Computed properties of AlInBPAs2 (C2221)

AlInBPAs2 was modelled from In2GaPAs2 (I-4m2; itself made from InAs by substitution) by replacing Ga by B, then replacing 50% of the In by Al in an ordered pattern.

How was it computed?
Structure relaxed by PBE in the program GPAW. Also run on that structure: r2SCAN (VASP). Relaxed separately: the machine-learned potential MACE-MPA-0+D3(BJ).

Computing times, on virtual CPUs of a shared server
Method | k-points | One run
PBE (GPAW) | 4×4×4 | 3.1 min on 2 CPUs
r2SCAN (VASP) | 4×4×4 | not given
MACE-MPA-0+D3(BJ) | n/a | under 1 s on 1 CPU
One run is the wall time to compute the 12-atom cell from scratch, at fixed geometry with those k-points, plus any analysis of its bands, orbitals and charges, which differs between methods.

The formation energy's elemental references include orthorhombic P.

Where are the atoms?
The crystal is orthorhombic (C2221). Its primitive cell in extended XYZ format, in Å:
12
Lattice="3.8326 -3.8326 0 3.837 3.837 0 1.9163 -1.9163 8.5213" pbc="T T T"
P 3.728 -3.728 0
P 3.94 -0.103 0
B 3.834 -1.915 4.248
B 7.668 -1.913 4.273
As 5.773 -1.828 3.136
As 5.731 1.834 3.136
As 3.919 -3.811 5.386
As 3.748 -0.02 5.386
In 1.917 0.001 1.495
In 5.752 0.003 7.027
Al 5.752 0.003 1.5
Al 5.75 -3.832 7.022

What is known of its stability?
At 0 K, MACE-MPA-0+D3(BJ) finds no imaginary vibration in a supercell of 48 atoms. Its PBE energy of mixing from In2BPAs2 and Al2BPAs2 in the I-4m2 structure is +5 meV/atom.

What does the calculation predict?
Property | Method and value
Band gap (eV) | PBE gives 0.50, r2SCAN gives 0.77
Formation energy (eV/atom) | PBE gives −0.067, MACE-MPA-0+D3(BJ) gives −0.027
Volume per atom (Å³) | PBE gives 20.89, MACE-MPA-0+D3(BJ) gives 20.57
Bulk modulus (GPa) | MACE-MPA-0+D3(BJ) gives 77

In PBE the gap is direct in this ordered cell; the valence edge is mainly As p.